Computed properties of Hf2ZrVO8 (Pmm2)

This crystal was derived from Hf2ZrTiO8 (Pmm2; itself made from HfO2 by substitution) by replacing Ti by Nb, then replacing Nb by V.

Structure relaxed by PBE in the program Quantum ESPRESSO. Also run on that structure: PBE+U (VASP; U = 3.1 eV on V d). Relaxed separately: the machine-learned potential PET-OMat-S.

Computing times, on virtual CPUs of a shared server
Method | k-points | One run
PBE (Quantum ESPRESSO) | 9×9×3 | 3.5 min on 16 CPUs
PBE+U (VASP) | 9×9×3 | not given
revTPSS (VASP) | 9×9×3 | not given
PET-OMat-S | n/a | under 1 s on 1 CPU
One run is the wall time to compute the 12-atom cell from scratch, at fixed geometry with those k-points, plus any analysis of its bands, orbitals and charges, which differs between methods.

A machine-learned potential finds that this structure, once disturbed, distorts and gains at least 61 meV per atom. The spins were started parallel, and another order may lie lower.

The crystal is orthorhombic (Pmm2). Its primitive cell in POSCAR format:
Hf2ZrVO8
1.0
0 3.5429 0
3.5456 0 0
0 0 -10.4336
O V Zr Hf
8 1 1 2
Direct
0 0.5 0.3479
0.5 0 0.408
0.5 0 0.1537
0 0.5 0.094
0 0.5 0.8343
0.5 0 0.8972
0.5 0 0.664
0 0.5 0.6009
0.5 0.5 0.7491
0 0 0.995
0.5 0.5 0.2507
0 0 0.5052

Hf has 8 O at 2.03 to 2.43 Å; Zr has 8 O at 2.04 to 2.44 Å; V has 8 O at 1.98 to 2.35 Å.

Property | Method and value
Band gap (eV) | PBE gives 0.00, PBE+U gives 0.42
Formation energy (eV/atom) | PBE gives −3.036
Spin moment per atom (μB) | PBE gives 0.08, PBE+U gives 0.08
Volume per atom (Å³) | PBE gives 10.92, PET-OMat-S gives 10.96
Harmonic-mean electron mass (m_e) | PBE+U gives 0.828

It has no band gap in PBE.

At 0 K, PET-OMat-S finds it unstable, with imaginary vibration at the zone centre (down to 93i cm⁻¹).